Relaxed structures: MgGePb2N4

One point defect at a time was put into MgGePb2N4: Ge vacancy; Pb vacancy (site 1 of 2). The perfect cell has 32 atoms. Its lattice was held, and the atoms relaxed.

A neutral Ge vacancy in MgGePb2N4 (I-4), 32-atom cell, relaxed in LDA (Quantum ESPRESSO):
{"group": "I-4", "cell": {"a": 7.252, "c": 17.994}, "sites": [["Ge", "2b", 0, 0, 0.5], ["Ge", "2c", 0, 0.5, 0.25], ["Ge", "2d", 0, 0.5, 0.75], ["Mg", "8g", 0.2477, 0.2494, 0.625], ["N", "8g", 0.0053, 0.2967, 0.1859], ["N", "8g", 0.0059, 0.7898, 0.439], ["N", "8g", 0.0082, 0.2802, 0.6929], ["N", "8g", 0.0102, 0.7517, 0.934], ["Pb", "4e", 0, 0, 0.243], ["Pb", "4f", 0, 0.5, 0.5019], ["Pb", "8g", 0.2433, 0.2524, 0.8773]]}

A neutral Pb vacancy (site 1 of 2) in MgGePb2N4 (I-4), 32-atom cell, relaxed in LDA (Quantum ESPRESSO):
{"group": "I-4", "cell": {"a": 7.252, "c": 17.994}, "sites": [["Ge", "8g", 0.2377, 0.7507, 0.375], ["Mg", "4e", 0, 0, 0.2495], ["Mg", "4f", 0, 0.5, 0.0019], ["N", "8g", 0.0258, 0.7415, 0.4365], ["N", "8g", 0.037, 0.2464, 0.1854], ["N", "8g", 0.0433, 0.7424, 0.9347], ["N", "8g", 0.0591, 0.2305, 0.6902], ["Pb", "2a", 0, 0, 0], ["Pb", "2b", 0, 0, 0.5], ["Pb", "2c", 0, 0.5, 0.25], ["Pb", "8g", 0.2197, 0.7236, 0.6426]]}
